Relaxed structures: NiCu

Films of NiCu with (110) faces were cut to different thicknesses. Each has the bulk's composition, and bare surfaces. Indices refer to the conventional cell of the ordered crystal (C2/m). On the cubic axes of the simpler crystal in which Ni and Cu aren't told apart, (110) is of the type {531}. The in-plane lattice was held at the bulk's, and all atoms relaxed.

NiCu (C2/m), spin-polarized, relaxed in PBEsol (Quantum ESPRESSO):
{"group": "C2/m", "cell": {"a": 8.197, "b": 2.476, "c": 4.308, "beta": 99.97}, "sites": [["Cu", "4i", 0.1237, 0, 0.3768], ["Ni", "4i", 0.1271, 0.5, 0.8829]]}

The (110) surface of NiCu (C2/m), 4.7 Å film, spin-polarized, relaxed in PBEsol (Quantum ESPRESSO):
8
Lattice="4.3078 -0.0001 0 -0.7097 4.2224 0 0 0 17.1383" pbc="T T F"
Ni 3.576 0.602 6.683
Cu 2.152 2.531 7.095
Cu 1.422 0.233 7.639
Ni -0.009 2.193 8.243
Ni 2.897 4.073 8.895
Cu 2.176 1.811 9.499
Cu 0.737 3.735 10.043
Ni 0.022 1.441 10.456

The (110) surface of NiCu (C2/m), 7.1 Å film, spin-polarized, relaxed in PBEsol (Quantum ESPRESSO):
12
Lattice="4.3078 -0.0001 0 -0.7097 4.2224 0 0 0 19.5087" pbc="T T F"
Ni 3.576 0.607 6.673
Cu 2.151 2.529 7.095
Cu 1.422 0.217 7.632
Ni -0.008 2.171 8.262
Ni 2.911 4.099 8.877
Cu 2.15 1.805 9.458
Cu 0.738 3.735 10.051
Ni -0.023 1.44 10.632
Ni 2.897 3.368 11.247
Cu 2.176 1.1 11.876
Cu 0.738 3.011 12.414
Ni 0.022 0.71 12.836

The (110) surface of NiCu (C2/m), 9.5 Å film, spin-polarized, relaxed in PBEsol (Quantum ESPRESSO):
16
Lattice="4.3078 -0.0001 0 -0.7097 4.2224 0 0 0 21.8791" pbc="T T F"
Ni 3.576 0.61 6.663
Cu 2.154 2.531 7.09
Cu 1.424 0.215 7.627
Ni -0.007 2.168 8.253
Ni 2.915 4.101 8.878
Cu 2.153 1.803 9.453
Cu 0.738 3.725 10.046
Ni -0.021 1.43 10.644
Ni 2.909 3.384 11.235
Cu 2.15 1.088 11.834
Cu 0.735 3.01 12.426
Ni -0.027 0.712 13.002
Ni 2.895 2.645 13.626
Cu 2.175 0.375 14.252
Cu 0.735 2.282 14.789
Ni -0.688 4.203 15.216
